Hf2FeSi (Amm2)

Hf2FeSi was built from Hf2FeSi (Cmcm) by relaxing it anew from a structure of space group Amm2.

Method
We optimised the atoms and lattice with plane-wave r2SCAN in our DFT code, keeping the symmetry. For comparison we relaxed it with the hybrid HSE06 (our DFT code), PBEsol (our DFT code) and the machine-learned potential MACE-MPA-0.

Computing times, on virtual CPUs of a shared AMD EPYC server
Method | k-points | One run
r2SCAN (our DFT code) | 10×12×12 | 2 min on 1 CPU
r2SCAN (VASP) | 10×12×12 | not given
PBEsol (our DFT code) | 10×12×12 | 72 s on 1 CPU
TM (VASP) | 10×12×12 | not given
r2SCAN+rVV10 (our DFT code) | 10×12×12 | 72 s on 1 CPU
HSE06 (our DFT code) | 8×10×10 | 1.7 min on 6 CPUs
MACE-MPA-0 | n/a | under 1 s on 1 CPU
PBEsol+DMFT (w2dynamics) | 10×10×10 | not given
One run is the wall time to compute the 4-atom cell from scratch, at fixed geometry with those k-points, plus any analysis of its bands, orbitals and charges, which differs between methods. DMFT's k-points and times are for primitive cells, which can have fewer atoms, and one run covers its bands and all the iterations of its loop.

The properties listed below are for a state with no moment on Fe. The Fermi velocity is from interpolated bands, which at times puts it 10 to 20% too low. HSE06 tends to make a metal's bands too wide and its moments too large, so a GGA is often nearer to measurement. The density of states is a broadened average over interpolated bands, and can be 20% or more from the value at the Fermi level itself.

Structure
The crystal is orthorhombic (Amm2). Its primitive cell in fractional coordinates:
a, b, c = 3.811, 5.243, 5.243 Å; α, β, γ = 39.22°, 90°, 90°
Si 0.5 0.425 0.425
Fe 0 0.2709 0.2709
Hf 0 0.0002 0.0002
Hf 0.5 0.7109 0.7109

Stability
At 0 K, MACE-MPA-0 finds it unstable, with imaginary vibration in a supercell of 64 atoms (down to 80i cm⁻¹). In r2SCAN another structure, of space group Cmcm, lies 66 meV/atom lower.

Properties
Property | r2SCAN | HSE06 | PBEsol | MACE-MPA-0
Formation energy (eV/atom) | −0.443 | −0.263 | −0.608 | −0.571
Volume per atom (Å³) | 16.56 | 16.65 | 16.24 | 16.64
Bulk modulus (GPa) | n/a | n/a | n/a | 141
Density of states at E_F (states/eV per atom) | 0.56 | 0.22 | 0.62 | n/a
Mean Fermi velocity (10⁵ m/s) | 2.8 | 4.1 | 2.7 | n/a

It has no band gap in r2SCAN, and the states at the Fermi level are mainly Fe d and Hf d. It has none in HSE06 either. Dynamical mean-field theory (PBEsol+DMFT in w2dynamics; U = 6.6 eV and J = 0.82 eV on Fe d) describes the paramagnet at 600 K. Such results depend on U and J. The paramagnet is a Fermi liquid. It has a mass enhancement of 1.3 and no large unscreened d moment.